Relaxed structures: SrLa2HfO6

Shear strain was applied to SrLa2HfO6 between [001] and [010]. The strain is the decrease of the right angle between them, in hundredths of a radian. Indices refer to the conventional cell of the ordered crystal (P21/c). Only the atoms relaxed in the strained cells.

SrLa2HfO6 (P21/c), +1.2% shear strain between [001] and [010], relaxed in LDA (VASP):
{"group": "P-1", "cell": {"a": 5.761, "b": 6.08, "c": 8.366, "alpha": 90.57, "beta": 90.56, "gamma": 90.39}, "sites": [["Hf", "1d", 0.5, 0, 0], ["Hf", "1g", 0, 0.5, 0.5], ["La", "2i", 0.0152, 0.9477, 0.2397], ["La", "2i", 0.4831, 0.4473, 0.2593], ["O", "2i", 0.1335, 0.4255, 0.7251], ["O", "2i", 0.1678, 0.2199, 0.4126], ["O", "2i", 0.2051, 0.1696, 0.0539], ["O", "2i", 0.2966, 0.6677, 0.4469], ["O", "2i", 0.3323, 0.721, 0.0875], ["O", "2i", 0.3654, 0.9241, 0.7745], ["Sr", "1c", 0, 0.5, 0], ["Sr", "1f", 0.5, 0, 0.5]]}

SrLa2HfO6 (P21/c), +2.4% shear strain between [001] and [010], relaxed in LDA (VASP):
{"group": "P-1", "cell": {"a": 5.761, "b": 6.08, "c": 8.366, "alpha": 91.13, "beta": 90.55, "gamma": 90.77}, "sites": [["Hf", "1d", 0.5, 0, 0], ["Hf", "1g", 0, 0.5, 0.5], ["La", "2i", 0.0141, 0.9483, 0.2391], ["La", "2i", 0.4826, 0.447, 0.2592], ["O", "2i", 0.1323, 0.426, 0.725], ["O", "2i", 0.1676, 0.2192, 0.4129], ["O", "2i", 0.2062, 0.1707, 0.0545], ["O", "2i", 0.2987, 0.6657, 0.4487], ["O", "2i", 0.3323, 0.7218, 0.0881], ["O", "2i", 0.3648, 0.9231, 0.7744], ["Sr", "1c", 0, 0.5, 0], ["Sr", "1f", 0.5, 0, 0.5]]}

SrLa2HfO6 (P21/c), +3.6% shear strain between [001] and [010], relaxed in LDA (VASP):
{"group": "P-1", "cell": {"a": 5.761, "b": 6.081, "c": 8.366, "alpha": 91.69, "beta": 90.55, "gamma": 91.16}, "sites": [["Hf", "1d", 0.5, 0, 0], ["Hf", "1g", 0, 0.5, 0.5], ["La", "2i", 0.0128, 0.9489, 0.2383], ["La", "2i", 0.4822, 0.4469, 0.2593], ["O", "2i", 0.131, 0.4263, 0.7248], ["O", "2i", 0.1675, 0.2185, 0.4131], ["O", "2i", 0.207, 0.1717, 0.0546], ["O", "2i", 0.3007, 0.6638, 0.4505], ["O", "2i", 0.3322, 0.7228, 0.0889], ["O", "2i", 0.3644, 0.9219, 0.7743], ["Sr", "1c", 0, 0.5, 0], ["Sr", "1f", 0.5, 0, 0.5]]}
